Relaxed structures: Mg3Cu8In

One point defect at a time was put into Mg3Cu8In: Mg vacancy (next to 12 Cu, 1 In and 3 Mg); Cu-on-Mg antisite (next to 12 Cu, 1 In and 3 Mg); Cu vacancy (site 6 of 6). The perfect cell has 36 atoms. Its lattice was held, and the atoms relaxed.

A neutral Mg vacancy (next to 12 Cu, 1 In and 3 Mg) in Mg3Cu8In (Cm), 36-atom cell, relaxed in PBEsol:
35
Lattice="0.0012 8.522 -0.0044 -7.3809 4.2599 0.0044 2.4535 1.4165 8.0018" pbc="T T T"
Cu -4.913 5.685 0.498
Cu -0.007 5.686 0.482
Cu -2.459 9.933 0.482
In -0.008 2.843 0.99
In -4.921 11.353 0.99
In -2.461 7.101 1.271
Cu -2.463 2.821 2.518
Cu -3.695 4.935 2.493
Cu -1.23 4.938 2.492
Cu -6.139 4.977 2.52
Cu -4.953 7.115 2.493
Cu 0.028 7.113 2.492
Cu -6.168 9.238 2.518
Cu -3.718 9.247 2.492
Cu -1.205 9.249 2.492
Mg -0.003 2.842 4.027
Mg -4.92 11.359 4.027
Cu -2.465 4.213 4.498
Cu -4.963 8.541 4.498
Cu 0.04 8.544 4.494
Mg -4.727 5.792 4.917
Mg -0.194 5.787 4.917
Mg -2.465 9.721 4.917
Cu -1.229 3.545 6.477
Cu 1.226 3.536 6.477
Cu -2.461 5.673 6.523
Cu -3.697 7.814 6.523
Cu -1.221 7.816 6.524
Cu 1.222 7.803 6.474
Cu -4.924 9.946 6.477
Cu -0.011 9.939 6.474
Cu -3.704 12.075 6.477
Mg 0 5.704 7.966
Mg -2.44 9.93 7.966
Mg 2.418 9.917 7.961

A neutral Cu-on-Mg antisite (next to 12 Cu, 1 In and 3 Mg) in Mg3Cu8In (Cm), 36-atom cell, relaxed in PBEsol:
36
Lattice="0.0012 8.522 -0.0044 -7.3809 4.2599 0.0044 2.4535 1.4165 8.0018" pbc="T T T"
Cu -4.918 5.682 0.486
Cu -0.003 5.684 0.493
Cu -2.458 9.938 0.493
In 0.002 2.838 0.988
In -4.921 11.365 0.988
In -2.461 7.101 1.126
Cu -2.462 2.839 2.517
Cu -6.151 4.97 2.518
Cu -3.686 4.978 2.514
Cu -1.238 4.981 2.517
Cu -4.912 7.101 2.514
Cu -0.008 7.102 2.517
Cu -6.153 9.23 2.517
Cu -3.685 9.22 2.517
Cu -1.233 9.224 2.517
Mg -0.004 2.841 4.018
Mg -4.922 11.358 4.018
Cu -2.474 7.093 4.067
Cu -2.464 4.263 4.494
Cu -4.92 8.517 4.494
Cu -0.003 8.52 4.494
Mg -0.104 5.735 4.948
Mg -2.465 9.824 4.948
Mg -4.829 5.734 4.951
Cu -1.233 3.545 6.481
Cu 1.22 3.549 6.477
Cu -2.467 5.69 6.461
Cu -3.686 7.801 6.461
Cu -1.243 7.804 6.461
Cu 1.225 7.808 6.483
Cu -4.926 9.942 6.481
Cu -0.005 9.939 6.483
Cu -3.696 12.064 6.477
Mg -0.004 5.696 7.976
Mg -2.449 9.931 7.976
Mg 2.438 9.929 7.971

A neutral Cu vacancy (site 6 of 6) in Mg3Cu8In (Cm), 36-atom cell, relaxed in PBEsol:
35
Lattice="0.0012 8.522 -0.0044 -7.3809 4.2599 0.0044 2.4535 1.4165 8.0018" pbc="T T T"
Cu -4.971 5.651 0.529
Cu -0.003 5.697 0.492
Cu -2.447 9.93 0.492
In 0.01 2.832 1.003
In -2.452 7.106 0.989
In -4.923 11.375 1.003
Cu -2.457 2.836 2.518
Cu -3.722 4.963 2.5
Cu -1.232 4.972 2.509
Cu -4.943 7.077 2.5
Cu 0.021 7.124 2.511
Cu -6.152 9.236 2.518
Cu -3.69 9.229 2.509
Cu -1.199 9.238 2.511
Mg -0.013 2.852 4.007
Mg -2.471 7.095 4
Mg -4.916 11.344 4.007
Cu -2.481 4.274 4.494
Cu -4.919 8.496 4.494
Cu 0.01 8.527 4.47
Mg -4.917 5.682 4.997
Mg -0.002 5.684 4.988
Mg -2.458 9.938 4.988
Cu -1.234 3.546 6.485
Cu 1.22 3.548 6.479
Cu -2.462 5.684 6.495
Cu -3.688 7.808 6.495
Cu -1.239 7.806 6.497
Cu 1.231 7.808 6.46
Cu -4.926 9.94 6.485
Cu -0.002 9.944 6.46
Cu -3.697 12.065 6.479
Mg -4.929 5.675 7.988
Mg -0.004 5.675 7.993
Mg -2.467 9.941 7.993
